Cubic CoNiAl2 from first principles

The starting structure is that of NiAl (Cmmm), with 1/2 of the Ni replaced by Co in one ordered arrangement.

We optimised the atoms and lattice with plane-wave PBE in our DFT code, keeping the symmetry. For comparison we relaxed it with the machine-learned potential MACE-MPA-0, r2SCAN (our DFT code) and optB88-vdW (VASP).

Computing times, on virtual CPUs of a shared Intel Xeon (Granite Rapids) server
Method | k-points | One run
PBE (our DFT code) | 12×12×12 | 38 s on 1 CPU
r2SCAN (our DFT code) | 12×12×12 | 58 s on 1 CPU
MACE-MPA-0 | n/a | under 1 s on 1 CPU
One run is the wall time to compute the 4-atom cell from scratch, at fixed geometry with those k-points, plus any analysis of its bands, orbitals and charges, which differs between methods.

The density of states is a broadened average over interpolated bands, and can be 20% or more from the value at the Fermi level itself. Bulk CoNiAl2 was computed with parallel spins. At its relaxed geometry under PBE, the lower of two antiparallel starts ends within 15 meV per magnetic atom, so the true order is left open.

The crystal is cubic (Fm-3m). Its primitive cell in extended XYZ format, in Å:
4
Lattice="2.0356 2.0356 2.8788 2.0356 -2.0356 2.8788 4.0713 0 0" pbc="T T T"
Al 4.071 0 1.439
Al 4.071 0 4.318
Co 2.036 0 2.879
Ni 2.036 0 0

Property | PBE | MACE-MPA-0 | r2SCAN | optB88-vdW
Formation energy (eV/atom) | −0.598 | −0.609 | n/a | −0.616
Spin moment per atom (μB) | 0.21 | n/a | 0.30 | 0.15
Volume per atom (Å³) | 11.93 | 11.81 | 11.70 | 11.82
Bulk modulus (GPa) | 162 | 177 | 173 | 164
Density of states at E_F (states/eV per atom) | 0.56 | n/a | 0.21 | 0.65
Shear modulus (GPa) | 77 | 83 | 113 | 59

It has no band gap in PBE, and the states at the Fermi level are mainly Co d and Ni d. The force field EAM disagrees on the volume per atom, giving 13.19 Å³. All-electron PBEsol in the program Elk has no result, as it failed a test of convergence.

A sample of this composition has been made, with a cell that fits Pm-3m (Muralikrishna et al., 2020).

At 0 K, PBE finds no imaginary vibration at the zone centre.